Relaxed structures: RuSi

In RuSi, one Si atom in 16 was replaced by Ga or Sn. All runs used one cell of 32 atoms, in which the atoms and the lattice relaxed.

Ga substituting for Si in RuSi (Pm-3m), 1 in 16, relaxed in PBE (Quantum ESPRESSO):
{"group": "Fm-3m", "cell": {"a": 11.757}, "sites": [["Ga", "4a", 0, 0, 0], ["Ru", "32f", 0.1244, 0.1244, 0.3756], ["Ru", "32f", 0.1271, 0.1271, 0.1271], ["Si", "4b", 0, 0, 0.5], ["Si", "8c", 0.25, 0.25, 0.25], ["Si", "24d", 0, 0.25, 0.25], ["Si", "24e", 0, 0, 0.2495]]}

Sn substituting for Si in RuSi (Pm-3m), 1 in 16, relaxed in PBE (Quantum ESPRESSO):
{"group": "Fm-3m", "cell": {"a": 11.832}, "sites": [["Ru", "32f", 0.1243, 0.1243, 0.1243], ["Ru", "32f", 0.1289, 0.1289, 0.3711], ["Si", "4a", 0, 0, 0], ["Si", "8c", 0.25, 0.25, 0.25], ["Si", "24d", 0, 0.25, 0.25], ["Si", "24e", 0, 0, 0.2461], ["Sn", "4b", 0, 0, 0.5]]}
